Relaxed structures: La2Rh3GaSi4

One point defect at a time was put into La2Rh3GaSi4: Si vacancy (site 1 of 3); Si vacancy (site 3 of 3); Si interstitial. The perfect cell has 30 atoms. Its lattice was held, and the atoms relaxed.

La2Rh3GaSi4 (P-4m2), relaxed in r2SCAN:
{"group": "P-4m2", "cell": {"a": 4.219, "c": 10.057}, "sites": [["Ga", "1b", 0.5, 0.5, 0], ["La", "2g", 0, 0.5, 0.7447], ["Rh", "1a", 0, 0, 0], ["Rh", "2g", 0, 0.5, 0.3808], ["Si", "1c", 0.5, 0.5, 0.5], ["Si", "1d", 0, 0, 0.5], ["Si", "2g", 0, 0.5, 0.14]]}

La2Rh3GaSi4 (P-4m2), relaxed in PBEsol:
{"group": "P-4m2", "cell": {"a": 4.187, "c": 9.985}, "sites": [["Ga", "1b", 0.5, 0.5, 0], ["La", "2g", 0, 0.5, 0.745], ["Rh", "1a", 0, 0, 0], ["Rh", "2g", 0, 0.5, 0.3802], ["Si", "1c", 0.5, 0.5, 0.5], ["Si", "1d", 0, 0, 0.5], ["Si", "2g", 0, 0.5, 0.1406]]}

A neutral Si vacancy (site 1 of 3) in La2Rh3GaSi4 (P-4m2), 30-atom cell, relaxed in r2SCAN:
{"group": "C222", "cell": {"a": 5.967, "b": 17.902, "c": 10.057}, "sites": [["Ga", "2b", 0, 0.5, 0], ["Ga", "4g", 0, 0.1557, 0], ["La", "4k", 0.25, 0.25, 0.756], ["La", "8l", 0.2485, 0.415, 0.2624], ["Rh", "2a", 0, 0, 0], ["Rh", "4g", 0, 0.3447, 0], ["Rh", "4k", 0.25, 0.25, 0.3713], ["Rh", "8l", 0.2426, 0.4166, 0.6071], ["Si", "2d", 0, 0, 0.5], ["Si", "4h", 0, 0.1712, 0.5], ["Si", "4h", 0, 0.3272, 0.5], ["Si", "4k", 0.25, 0.25, 0.1266], ["Si", "8l", 0.2462, 0.0794, 0.8501]]}

A neutral Si vacancy (site 1 of 3) in La2Rh3GaSi4 (P-4m2), 30-atom cell, relaxed in PBEsol:
{"group": "C222", "cell": {"a": 5.921, "b": 17.763, "c": 9.985}, "sites": [["Ga", "2b", 0, 0.5, 0], ["Ga", "4g", 0, 0.1574, 0], ["La", "4k", 0.25, 0.25, 0.7513], ["La", "8l", 0.2481, 0.0846, 0.2606], ["Rh", "2a", 0, 0, 0], ["Rh", "4g", 0, 0.3425, 0], ["Rh", "4k", 0.25, 0.25, 0.3747], ["Rh", "8l", 0.228, 0.4218, 0.6054], ["Si", "2d", 0, 0, 0.5], ["Si", "4h", 0, 0.1658, 0.5], ["Si", "4h", 0, 0.3278, 0.5], ["Si", "4k", 0.25, 0.25, 0.1295], ["Si", "8l", 0.249, 0.0799, 0.8493]]}

A neutral Si vacancy (site 3 of 3) in La2Rh3GaSi4 (P-4m2), 30-atom cell, relaxed in r2SCAN:
29
Lattice="4.2195 4.2195 0 -8.4389 4.2195 0 0 0 10.0574" pbc="T T T"
Rh -4.219 4.219 0.042
Ga -2.11 6.329 0.014
Rh -0.026 4.282 0.072
Rh -4.194 8.376 0.072
Si -2.121 4.173 1.387
Si 2.11 4.219 1.382
Si -6.318 4.266 1.387
La -4.178 6.31 2.476
La -0.041 6.348 2.476
La 0 2.11 2.681
Rh 2.11 4.219 3.829
Rh -6.336 4.227 3.852
Rh -2.103 4.212 3.852
Si -2.328 2.107 5.017
Si -4.219 4.219 5.047
Si 0.004 4.458 5.028
Si -6.111 6.332 5.017
Si -4.223 8.201 5.028
Si -2.11 6.329 5.062
Rh 0 2.11 5.666
Rh -4.275 2.2 6.379
Rh -4.164 6.238 6.379
La -1.98 4.167 7.538
La 2.11 4.219 7.465
La -6.459 4.272 7.538
Si -4.101 2.148 8.8
Si -4.338 6.291 8.8
Ga -1.663 2.051 9.937
Ga 1.663 2.169 9.937

A neutral Si vacancy (site 3 of 3) in La2Rh3GaSi4 (P-4m2), 30-atom cell, relaxed in PBEsol:
29
Lattice="4.1867 4.1867 0 -8.3734 4.1867 0 0 0 9.9855" pbc="T T T"
Rh -4.187 4.187 0.049
Ga -2.093 6.28 0.007
Rh -0.029 4.249 0.063
Rh -4.158 8.311 0.063
Si -2.108 4.134 1.381
Si -6.266 4.239 1.381
Si 2.093 4.187 1.364
La -4.152 6.269 2.46
La -0.035 6.291 2.46
La 0 2.093 2.672
Rh -6.283 4.189 3.809
Rh -2.09 4.184 3.809
Rh 2.093 4.187 3.786
Si -2.276 2.092 4.985
Si -4.187 4.187 5.004
Si 0.004 4.391 4.995
Si -6.098 6.281 4.985
Si -2.093 6.28 5.021
Si -4.191 8.169 4.995
Rh 0 2.093 5.745
Rh -4.235 2.183 6.332
Rh -4.139 6.191 6.332
La 2.093 4.187 7.406
La -6.408 4.219 7.482
La -1.965 4.155 7.482
Si -4.037 2.135 8.74
Si -4.336 6.239 8.74
Ga -1.593 2.043 9.834
Ga 1.593 2.144 9.834

A neutral Si interstitial in La2Rh3GaSi4 (P-4m2), 30-atom cell, relaxed in r2SCAN:
31
Lattice="4.2195 4.2195 0 -8.4389 4.2195 0 0 0 10.0574" pbc="T T T"
Ga 1.342 2.182 0.061
Rh -4.156 3.92 0.147
Si 2.204 4.28 1.327
Si -6.276 4.332 1.376
Si -2.066 4.322 1.426
La -4.126 2.118 2.542
La -0.042 2.223 2.657
La -4.108 6.395 2.657
Rh 2.187 4.258 3.747
Rh -6.275 4.277 3.768
Rh -2.05 4.282 3.872
Si 2.097 2.175 4.946
Si 0.058 0.18 4.982
Si -2.094 2.086 5.014
Si -4.184 4.147 4.969
Si 0.128 4.335 5.007
Si -1.853 6.445 4.982
Rh -4.064 6.417 5.902
Rh 0.02 2.211 6.159
Rh -4.114 2.149 6.267
La -2.057 4.26 7.438
La 2.148 4.136 7.508
La -6.069 4.518 7.465
Si -3.68 6.702 8.122
Si -0.24 2.073 8.457
Si -4.12 2.065 8.599
Si -4.877 6.069 9.886
Rh -0.034 4.27 10.029
Ga -1.981 6.395 9.986
Rh -4.091 8.337 10.011
Ga -2.095 2.181 10.051

A neutral Si interstitial in La2Rh3GaSi4 (P-4m2), 30-atom cell, relaxed in PBEsol:
31
Lattice="4.1867 4.1867 0 -8.3734 4.1867 0 0 0 9.9855" pbc="T T T"
Ga -2.069 2.161 0.002
Ga 1.322 2.178 0.063
Rh -4.108 3.893 0.136
Si 2.186 4.233 1.323
Si -6.224 4.298 1.369
Si -2.048 4.284 1.431
La -4.097 2.1 2.527
La -0.038 2.196 2.639
La -4.073 6.346 2.64
Rh -6.225 4.241 3.736
Rh 2.168 4.226 3.715
Rh -2.032 4.243 3.835
Si 0.058 0.162 4.948
Si 2.09 2.156 4.906
Si -4.148 4.119 4.932
Si -1.856 6.386 4.947
Si -2.073 2.079 4.977
Si 0.118 4.295 4.967
Rh -4.046 6.355 5.868
Rh 0.028 2.19 6.109
Rh -4.085 2.129 6.22
La 2.125 4.1 7.448
La -2.047 4.228 7.387
La -6.008 4.488 7.416
Si -3.646 6.677 8.064
Si -0.244 2.043 8.38
Si -4.086 2.048 8.529
Si -4.833 6.035 9.834
Ga -1.966 6.339 9.924
Rh -4.07 8.305 9.934
Rh -0.043 4.248 9.958
